Relaxed structures: Fe3CoPdNi

In Fe3CoPdNi, every Ni atom was replaced by Mn, Cu or Au. Each began in the structure of Fe3CoPdNi, and the atoms and the lattice relaxed within its symmetry.

Fe3CoPdAu (Amm2), held on the lattice of Fe3CoPdNi, spin-polarized, relaxed in PBEsol (Quantum ESPRESSO):
{"group": "Amm2", "cell": {"a": 3.568, "b": 3.639, "c": 10.743}, "sites": [["Au", "2b", 0.5, 0, 0.836], ["Co", "2b", 0.5, 0, 0.5009], ["Fe", "2a", 0, 0, 0.0018], ["Fe", "2a", 0, 0, 0.3429], ["Fe", "2a", 0, 0, 0.6556], ["Pd", "2b", 0.5, 0, 0.1628]]}
